Magnetic moments of Li2GdCu9 (P4/mbm)

The starting structure is that of DyNi9In2 (P4/mbm), with Dy replaced by Gd, Ni replaced by Cu, and In replaced by Li.

VASP relaxed the atoms and the lattice in PBE+U, with PBE PAW potentials (Li_sv, Cu, Gd), a 520 eV cutoff, Gaussian smearing of 0.1 eV, U = 6 eV on Gd f and 3×3×6 k-points along the computed cell's own vectors. The spins are collinear and spin–orbit coupling is left out, so no moment has an orbital part. An atom's moment is the part within a sphere round it, so the atoms' moments needn't add up to the cell's. In a test, a search of spin orders like the one below ended with antiparallel spins for three in four known antiferromagnets, and with parallel ones for seven in eight ferromagnets.

Computing times, on virtual CPUs of a shared Intel Xeon server
Method | k-points | Work | Runs | Total CPU time
PBE+U (VASP) | 3×3×6 | 1 cell of 24 atoms, relaxed | 6 | 7.5 h
A total includes any relaxation, mostly from another method's geometry, and further runs for band edges, spin states, other properties or references, whose cells and meshes can differ.

The PBE+U formation energy is against the pure elements, each relaxed by the same method, and has no fitted corrections. In a test on known compounds, such values lay typically 0.05 eV per atom from measured enthalpies, and over 0.18 in one case of ten. It doesn't show whether the crystal is stable against other compounds.

Property | Method and value
Net spin moment of the 24-atom cell | PBE+U gives 0.00 μB
Formation energy | PBE+U gives −0.112 eV/atom
Volume | PBE+U gives 14.31 Å³ per atom

In PBE+U the state given has antiparallel spins that cancel, and no gap or one of under 0.1 eV. Its spins started with sizes of 7 μB on Gd. The crystal was first relaxed from a start with parallel spins, and one other pattern of signs was then tried at that geometry. That lay 4 meV per atom of Gd below the first state, so it was relaxed in its turn and is the one given. The first had parallel spins, with a net moment of 14.61 μB for this cell. So small a difference leaves the true order open. The relaxation kept the symmetry of the atoms and their starting spins. Any distortions of under 0.02 Å were then averaged out.

The crystal is tetragonal (P4/mbm). Its 24-atom cell in extended XYZ format, in Å:
24
Lattice="8.3394 0 0 0 8.3394 0 0 0 4.9392" pbc="T T T"
Li 5.12 0.951 0
Li 3.219 7.389 0
Li 7.389 5.12 0
Li 0.951 3.219 0
Cu 1.511 5.681 3.738
Cu 6.828 2.658 3.738
Cu 2.658 1.511 3.738
Cu 5.681 6.828 3.738
Cu 6.828 2.658 1.201
Cu 1.511 5.681 1.201
Cu 5.681 6.828 1.201
Cu 2.658 1.511 1.201
Cu 5.916 4.679 2.47
Cu 2.423 3.66 2.47
Cu 6.593 0.51 2.47
Cu 1.746 7.83 2.47
Cu 4.679 2.423 2.47
Cu 3.66 5.916 2.47
Cu 0.51 1.746 2.47
Cu 7.83 6.593 2.47
Cu 0 4.17 2.47
Cu 4.17 0 2.47
Gd 4.17 4.17 0
Gd 0 0 0

Spin moments in μB, in the same order of atoms:
PBE+U: 0.00 0.00 0.00 0.00 0.00 0.00 0.00 0.00 0.00 0.00 0.00 0.00 0.00 0.00 0.00 0.00 0.00 0.00 0.00 0.00 0.00 0.00 6.94 −6.94